Trigonal InScB4N6 from first principles

InScB4N6 was modelled from InGaAl4N6 (P3m1; itself made from AlN by substitution) by replacing Ga by Sc, then replacing Al by B.

How was it computed?
We optimised the atoms and lattice with plane-wave PBEsol in VASP, keeping the symmetry. For comparison we relaxed it with the machine-learned potential MACE-MPA-0.

Computing times, on virtual CPUs of a shared server
Method | k-points | One run
PBEsol (VASP) | 11×11×2 | 2.7 min on 2 CPUs
MACE-MPA-0 | n/a | under 1 s on 1 CPU
One run is the wall time to compute the 12-atom cell from scratch, at fixed geometry with those k-points, plus any analysis of its bands, orbitals and charges, which differs between methods.

A machine-learned potential finds that this structure, once disturbed, distorts and gains at least 84 meV per atom.

Where are the atoms?
The crystal is trigonal, P3m1 (No. 156), with a = 2.830 Å, c = 14.674 Å. Its sites are N 1a (0, 0, 0.7130), 1b (1/3, 2/3, 0.8538), 1a (0, 0, 0.3474), 1b (1/3, 2/3, 0.5756), 1a (0, 0, 0.0697), 1b (1/3, 2/3, 0.2079); B 1a (0, 0, 0.8187), 1b (1/3, 2/3, 0.6769), 1b (1/3, 2/3, 0.3136), 1a (0, 0, 0.1714); Sc 1b (1/3, 2/3, 0.9970); In 1a (0, 0, 0.4947). Sc has 4 N at 1.95 to 2.10 Å; In has 4 N at 2.02 to 2.16 Å; B has 4 N at 1.49 to 1.72 Å.

What does the calculation predict?
Method | Band gap (eV) | Formation energy (eV/atom) | Volume per atom (Å³)
PBEsol | 0.17 | −0.509 | 8.48
MACE-MPA-0 | n/a | −0.480 | 8.60

The PBEsol gap is so narrow that the bands may be crossed or inverted.

What is known of its stability?
At 0 K, MACE-MPA-0 finds it unstable against strain.